Relaxed structures: GaSe

The amount of Bi in GaSe was varied, by putting it in place of one Ga atom (site 1 of 2) in cells of 32 and 8 atoms. In each cell the atoms and the lattice relaxed.

GaSe (P-6m2), relaxed in rev-vdW-DF2 (VASP):
{"group": "P-6m2", "cell": {"a": 3.791, "c": 16.007}, "sites": [["Ga", "2g", 0, 0, 0.0765], ["Ga", "2h", "1/3", "2/3", 0.4234], ["Se", "2g", 0, 0, 0.3498], ["Se", "2i", "2/3", "1/3", 0.1503]]}

GaSe (P-6m2), relaxed in HSE06+D3(BJ) (VASP):
{"group": "P-6m2", "cell": {"a": 3.725, "c": 15.599}, "sites": [["Ga", "2g", 0, 0, 0.0778], ["Ga", "2h", "1/3", "2/3", 0.4222], ["Se", "2g", 0, 0, 0.3481], ["Se", "2i", "2/3", "1/3", 0.152]]}

Bi substituting for Ga (site 1 of 2) in GaSe (P-6m2), 6.25% Bi, relaxed in r2SCAN+D3(BJ) (VASP):
32
Lattice="7.5283 0 0 -3.7641 6.5748 -0.0902 0 -0.2138 16.1841" pbc="T T T"
Bi 3.764 6.154 0.901
Ga 0 6.547 1.069
Ga 1.964 3.207 1.23
Ga 5.564 3.207 1.23
Se 0 4.361 2.219
Se 1.858 1 2.326
Se 5.671 1 2.326
Se 3.764 3.675 2.79
Se 0 6.449 5.644
Se 3.764 6.439 5.643
Se 1.86 3.145 5.723
Se 5.668 3.145 5.723
Ga -1.88 5.36 6.807
Ga 1.88 5.36 6.807
Ga 0 2.045 6.894
Ga 3.764 2.072 6.856
Ga -1.883 5.389 9.238
Ga 1.883 5.389 9.238
Ga 0 2.092 9.318
Ga 3.764 2.102 9.29
Se -1.885 3.224 10.423
Se 1.885 3.224 10.423
Se 0 -0.084 10.48
Se 3.764 -0.077 10.458
Se 2.018 1.104 13.613
Se 5.511 1.104 13.613
Se 3.764 4.388 13.725
Se 0 4.218 13.834
Ga 0 0.217 14.634
Ga 3.764 -0.095 14.896
Ga 1.969 3.206 14.944
Ga 5.559 3.206 14.944

Bi substituting for Ga (site 1 of 2) in GaSe (P-6m2), 6.25% Bi, relaxed in rev-vdW-DF2 (VASP):
32
Lattice="7.6069 0 0 -3.8034 6.637 -0.0818 0 -0.1961 16.1178" pbc="T T T"
Bi 3.803 6.175 0.982
Ga 0 6.588 1.092
Ga 1.965 3.215 1.23
Ga 5.642 3.215 1.23
Se 0 4.383 2.273
Se 1.889 1.001 2.38
Se 5.718 1.001 2.38
Se 3.803 3.679 2.807
Se 0 6.542 5.577
Se 3.803 6.531 5.573
Se 1.88 3.207 5.654
Se 5.726 3.207 5.654
Ga 0 2.098 6.843
Ga 3.803 2.121 6.812
Ga -1.901 5.444 6.762
Ga 1.901 5.444 6.762
Ga -1.904 5.467 9.215
Ga 1.904 5.467 9.215
Ga 0 2.138 9.29
Ga 3.803 2.148 9.268
Se -1.904 3.279 10.421
Se 1.904 3.279 10.421
Se 0 -0.06 10.472
Se 3.803 -0.055 10.451
Se 2.035 1.113 13.524
Se 5.571 1.113 13.524
Se 3.803 4.436 13.641
Se 0 4.265 13.73
Ga 0 0.225 14.609
Ga 3.803 -0.094 14.82
Ga 1.987 3.24 14.862
Ga 5.62 3.24 14.862

Bi substituting for Ga (site 1 of 2) in GaSe (P-6m2), 6.25% Bi, relaxed in HSE06+D3(BJ) (VASP):
32
Lattice="7.4635 0 0 -3.7318 6.5045 -0.0936 0 -0.2258 15.7444" pbc="T T T"
Bi 3.732 6.068 0.868
Ga 0 6.457 1.081
Ga 1.948 3.159 1.238
Ga 5.516 3.159 1.238
Se 0 4.294 2.233
Se 1.823 0.96 2.322
Se 5.641 0.96 2.322
Se 3.732 3.619 2.791
Se 0 6.381 5.405
Se 3.732 6.368 5.402
Se 1.835 3.104 5.499
Se 5.628 3.104 5.499
Ga 3.732 2.05 6.63
Ga -1.865 5.304 6.571
Ga 1.865 5.304 6.571
Ga 0 2.015 6.679
Ga -1.869 5.331 9.001
Ga 1.869 5.331 9.001
Ga 0 2.065 9.097
Ga 3.732 2.079 9.064
Se 3.732 -0.082 10.229
Se -1.869 3.192 10.198
Se 1.869 3.192 10.198
Se 0 -0.088 10.259
Se 2.01 1.089 13.189
Se 5.454 1.089 13.189
Se 3.732 4.34 13.293
Se 0 4.157 13.397
Ga 0 0.224 14.193
Ga 3.732 -0.111 14.475
Ga 1.955 3.17 14.521
Ga 5.509 3.17 14.521

Bi substituting for Ga (site 1 of 2) in GaSe (P-6m2), 25% Bi, relaxed in r2SCAN+D3(BJ) (VASP):
8
Lattice="3.7664 -0.0002 -0.0016 -1.8834 3.2621 0 -0.0067 -0.0039 16.4989" pbc="T T T"
Bi -1.419 3.007 0.978
Se 2.348 0.832 2.786
Se -1.445 2.992 5.977
Ga 0.438 1.904 7.128
Ga 0.442 1.907 9.559
Se -1.44 2.994 10.707
Se 0.46 1.917 13.863
Ga 2.344 0.83 15.065

Bi substituting for Ga (site 1 of 2) in GaSe (P-6m2), 25% Bi, relaxed in rev-vdW-DF2 (VASP):
8
Lattice="3.7987 -0.0002 -0.001 -1.8995 3.2901 0 -0.0045 -0.0026 16.4649" pbc="T T T"
Bi -1.428 3.034 0.994
Se 2.371 0.841 2.823
Se -1.455 3.018 5.919
Ga 0.444 1.922 7.097
Ga 0.445 1.922 9.549
Se -1.454 3.019 10.723
Se 0.464 1.933 13.795
Ga 2.364 0.837 15.029

Bi substituting for Ga (site 1 of 2) in GaSe (P-6m2), 25% Bi, relaxed in HSE06+D3(BJ) (VASP):
8
Lattice="3.7342 -0.0001 0.0009 -1.8672 3.2341 0 0.0041 0.0024 16.0551" pbc="T T T"
Bi -1.415 2.976 0.992
Se 2.32 0.82 2.77
Se -1.413 2.977 5.735
Ga 0.454 1.899 6.89
Ga 0.453 1.898 9.317
Se -1.415 2.976 10.465
Se 0.453 1.899 13.46
Ga 2.32 0.82 14.664
